Crystal record: YNbSe2Te2 (P-6m2)

YNbSe2Te2 was derived from BiNbSe2Te2 (P-6m2; itself made from MoTe2 by substitution) by replacing Bi by As, then replacing As by Y.

How was it computed?
GPAW relaxed the cell in PBE+D3(BJ), with GPAW's PBE PAW data sets, plane waves to 550 eV, Gaussian smearing of 0.1 eV, D3(BJ) dispersion. That geometry also served for r2SCAN (GPAW).

Computing times, on virtual CPUs of a shared server
Method | k-points | One run
PBE+D3(BJ) (GPAW) | 13×13×3 | 2.4 min on 2 CPUs
r2SCAN (GPAW) | 13×13×3 | 3.7 min on 2 CPUs
One run is the wall time to compute the 6-atom cell from scratch, at fixed geometry with those k-points, plus any analysis of its bands, orbitals and charges, which differs between methods.

The density of states is a broadened average over interpolated bands, and can be 20% or more from the value at the Fermi level itself.

Where are the atoms?
data_YNbSe2Te2
_symmetry_space_group_name_H-M 'P-6m2'
_symmetry_Int_Tables_number 187
_cell_length_a 3.564
_cell_length_b 3.564
_cell_length_c 13.876
_cell_angle_alpha 90
_cell_angle_beta 90
_cell_angle_gamma 120
loop_
_atom_site_label
_atom_site_fract_x
_atom_site_fract_y
_atom_site_fract_z
Se1 0 0 0.1173
Nb1 0.6667 0.3333 0
Te1 0.6667 0.3333 0.339
Y1 0 0 0.5

What does the calculation predict?
Method | Formation energy (eV/atom) | Volume per atom (Å³) | Density of states at E_F (states/eV per atom)
PBE+D3(BJ) | −0.772 | 25.44 | 0.84
r2SCAN | n/a | n/a | 0.77

It has no band gap in PBE+D3(BJ), and the states at the Fermi level are mainly Nb d and Te p.